Relaxed structures: CuRhF6

In CuRhF6, every Cu atom was replaced by Cr, Ni or Cd. Each began in the structure of CuRhF6, and the atoms and the lattice relaxed within its symmetry.

CuRhF6 (P-31c), spin-polarized, relaxed in PBEsol (VASP):
{"group": "P-31c", "cell": {"a": 4.819, "c": 9.09}, "sites": [["Cu", "2c", "1/3", "2/3", 0.25], ["F", "12i", 0.0042, 0.3284, 0.1222], ["Rh", "2b", 0, 0, 0]]}

CrRhF6 (P-31c), spin-polarized, relaxed in PBEsol (VASP):
{"group": "P-31c", "cell": {"a": 4.81, "c": 8.958}, "sites": [["Cr", "2c", "1/3", "2/3", 0.25], ["F", "12i", 0.0108, 0.3424, 0.1271], ["Rh", "2b", 0, 0, 0]]}

NiRhF6 (P-31c), spin-polarized, relaxed in PBEsol (VASP):
{"group": "P-31c", "cell": {"a": 4.81, "c": 9.021}, "sites": [["F", "12i", 0.0081, 0.3314, 0.1246], ["Ni", "2c", "1/3", "2/3", 0.25], ["Rh", "2b", 0, 0, 0]]}

CdRhF6 (P-31c), spin-polarized, relaxed in PBEsol (VASP):
{"group": "P-31c", "cell": {"a": 5.092, "c": 9.668}, "sites": [["Cd", "2c", "1/3", "2/3", 0.25], ["F", "12i", 0.0126, 0.3114, 0.6158], ["Rh", "2b", 0, 0, 0]]}

CrRhF6 (P-31c), held on the lattice of CuRhF6, spin-polarized, relaxed in r2SCAN (VASP):
{"group": "P-31c", "cell": {"a": 4.793, "c": 9.04}, "sites": [["Cr", "2c", "1/3", "2/3", 0.25], ["F", "12i", 0.0083, 0.3417, 0.1271], ["Rh", "2b", 0, 0, 0]]}

CrRhF6 (P-31c), held on the lattice of CuRhF6, spin-polarized, relaxed in PBEsol (VASP):
{"group": "P-31c", "cell": {"a": 4.819, "c": 9.089}, "sites": [["Cr", "2c", "1/3", "2/3", 0.25], ["F", "12i", 0.0138, 0.3422, 0.1271], ["Rh", "2b", 0, 0, 0]]}
